Computed properties of NbTaRuC (P-6m2)

This crystal was derived from NbMoRuC (P-6m2; itself made from Nb2AlC by substitution) by replacing Mo by Ta.

How was it computed?
r2SCAN: meta-GGA DFT (our DFT code), gave the structure
PBEsol: plane-wave DFT (our DFT code), relaxed for itself
PET-MAD-S 1.6: machine-learned potential, relaxed for itself

Computing times, on virtual CPUs of a shared Intel Xeon (Granite Rapids) server
Method | k-points | One run
r2SCAN (our DFT code) | 15×15×3 | 1.8 min on 1 CPU
r2SCAN (VASP) | 15×15×3 | not given
PBEsol (our DFT code) | 15×15×3 | 97 s on 1 CPU
r2SCAN+SOC (our DFT code) | 15×15×3 | 8.1 min on 1 CPU
PET-MAD-S 1.6 | n/a | under 1 s on 1 CPU
One run is the wall time to compute the 8-atom cell from scratch, at fixed geometry with those k-points, plus any analysis of its bands, orbitals and charges, which differs between methods.

The density of states is a broadened average over interpolated bands, and can be 20% or more from the value at the Fermi level itself. The formation energy's elemental references include diamond-cubic C.

Where are the atoms?
The crystal is hexagonal (P-6m2). Its primitive cell in POSCAR format:
NbTaRuC
1.0
3.0653 0 0
-1.5326 2.6546 0
0 0 13.5456
C Nb Ta Ru
2 2 2 2
Direct
0 0 0.7487
0 0 0.2513
0.3333 0.6667 0.8437
0.3333 0.6667 0.1563
0.6667 0.3333 0.3443
0.6667 0.3333 0.6557
0.3333 0.6667 0.5
0.6667 0.3333 0

What does the calculation predict?
Property | r2SCAN | PBEsol | PET-MAD-S 1.6
Formation energy (eV/atom) | −0.456 | −0.411 | −0.478
Volume per atom (Å³) | 13.78 | 13.53 | 13.83
Bulk modulus (GPa) | n/a | 268 | 242
Density of states at E_F (states/eV per atom) | 0.58 | 0.59 | n/a
Shear modulus (GPa) | n/a | 99 | 79
Debye temperature from elasticity (K) | n/a | 404 | 365
Highest phonon at Γ (cm⁻¹) | n/a | 657 | 589

It has no band gap in r2SCAN, and the states at the Fermi level are mainly Ru d, Nb d and Ta d.

What is known of its stability?
At 0 K, PBEsol finds an imaginary vibration in a supercell of 144 atoms, which may only come from too few k-points.